Crystal record: Nb4Ru3Al (P4/mmm)

Nb4Ru3Al was built from Ta4Ru3Al (P4/mmm; itself made from TaRu by substitution) by replacing Ta by Nb.

We optimised the atoms and lattice with plane-wave PBEsol, keeping the symmetry. For comparison we relaxed it with the hybrid HSE06, the machine-learned potential PET-OMAD-S and r2SCAN.

Computing times, on virtual CPUs of a shared AMD EPYC server
Method | k-points | One run
PBEsol | 12×12×3 | 29 s on 1 CPU
r2SCAN | 12×12×3 | 50 s on 1 CPU
HSE06 | 10×10×3 | 51 s on 6 CPUs
HISS | 10×10×3 | 46 s on 6 CPUs
PET-OMAD-S | n/a | under 1 s on 1 CPU
One run is the wall time to compute the 8-atom cell from scratch, at fixed geometry with those k-points, plus any analysis of its bands, orbitals and charges, which differs between methods.

HSE06 tends to make a metal's bands too wide and its moments too large, so a GGA is often nearer to measurement. The density of states is a broadened average over interpolated bands, and can be 20% or more from the value at the Fermi level itself.

The crystal is tetragonal (P4/mmm). Its primitive cell in POSCAR format:
Nb4Ru3Al
1.0
2.9815 0 0
0 2.9815 0
0 0 14.2306
Al Ru Nb
1 3 4
Direct
0 0 0.5
0 0 0
0 0 0.2348
0 0 0.7652
0.5 0.5 0.1205
0.5 0.5 0.3621
0.5 0.5 0.6379
0.5 0.5 0.8795

At 0 K, PBEsol finds no imaginary vibration at the zone centre, though PET-OMAD-S finds it unstable, with imaginary vibration in a supercell of 32 atoms (down to 44i cm⁻¹).

Property | PBEsol | HSE06 | PET-OMAD-S | r2SCAN
Formation energy (eV/atom) | −0.184 | −0.333 | −0.192 | −0.241
Volume per atom (Å³) | 15.81 | 16.04 | 15.77 | 16.16
Bulk modulus (GPa) | 198 | n/a | 191 | n/a
Density of states at E_F (states/eV per atom) | 1.07 | 0.54 | n/a | 0.94
Shear modulus (GPa) | 60 | n/a | 62 | n/a
Debye temperature from elasticity (K) | 341 | n/a | 345 | n/a
Highest phonon at Γ (cm⁻¹) | 299 | n/a | 290 | n/a

It has no band gap in PBEsol, and the states at the Fermi level are mainly Nb d and Ru d. It has none in HSE06 or HISS either.